Relaxed structures: Ni3Pb2S2

The amount of P in Ni3Pb2S2 was varied, by putting it in place of one S atom in cells of 28 and 14 atoms. In each cell the atoms and the lattice relaxed.

Ni3Pb2S2 (R-3m), relaxed in SCAN (GPAW):
{"group": "R-3m", "cell": {"a": 5.62, "c": 13.479}, "sites": [["Ni", "9d", 0, 0.5, 0.5], ["Pb", "3a", 0, 0, 0], ["Pb", "3b", 0, 0, 0.5], ["S", "6c", 0, 0, 0.2726]]}

P substituting for S in Ni3Pb2S2 (R-3m), 12.5% P, relaxed in PBEsol (VASP):
{"group": "R3m", "cell": {"a": 11.044, "c": 13.571}, "sites": [["Ni", "9b", 0.083, 0.166, 0.1667], ["Ni", "9b", 0.1636, 0.0818, 0.8329], ["Ni", "18c", 0.0013, 0.2516, 0.4994], ["P", "3a", 0, 0, 0.7211], ["Pb", "3a", 0, 0, 0.0001], ["Pb", "3a", 0, 0, 0.5094], ["Pb", "9b", 0.0008, 0.5004, 0.4992], ["Pb", "9b", 0.1689, 0.3378, 0.3334], ["S", "3a", 0, 0, 0.2742], ["S", "9b", 0.1668, 0.3337, 0.0593], ["S", "9b", 0.1671, 0.3342, 0.6081]]}

P substituting for S in Ni3Pb2S2 (R-3m), 25% P, relaxed in PBEsol (VASP):
14
Lattice="-2.7444 4.7535 0 5.4888 0 0 -2.7444 1.5845 -9.1187" pbc="T T T"
Pb 2.744 1.584 -9.1
P 0 3.169 -8.362
Ni -1.366 2.38 -6.857
Ni 1.366 2.38 -6.857
Ni 0 4.746 -6.857
Pb -2.744 4.753 -6.874
S 2.744 1.584 -5.336
Pb 0 3.169 -4.57
S -2.744 4.753 -3.765
Ni 0 1.583 -2.286
Ni -1.373 3.962 -2.286
Ni 1.373 3.962 -2.286
Pb 2.744 1.584 -2.131
S 0 3.169 -0.823

P substituting for S in Ni3Pb2S2 (R-3m), 25% P, relaxed in SCAN (GPAW):
14
Lattice="-2.7709 4.7993 0 5.5418 0 0 -2.7709 1.5998 -9.1119" pbc="T T T"
Pb 2.771 1.6 -9.085
P 0 3.2 -8.339
Ni -1.379 2.403 -6.868
Ni 1.379 2.403 -6.868
Pb -2.771 4.799 -6.875
Ni 0 4.792 -6.868
S 2.771 1.6 -5.353
Pb 0 3.2 -4.565
S -2.771 4.799 -3.741
Ni 0 1.598 -2.277
Ni -1.387 4 -2.277
Ni 1.387 4 -2.277
Pb 2.771 1.6 -2.11
S 0 3.2 -0.838
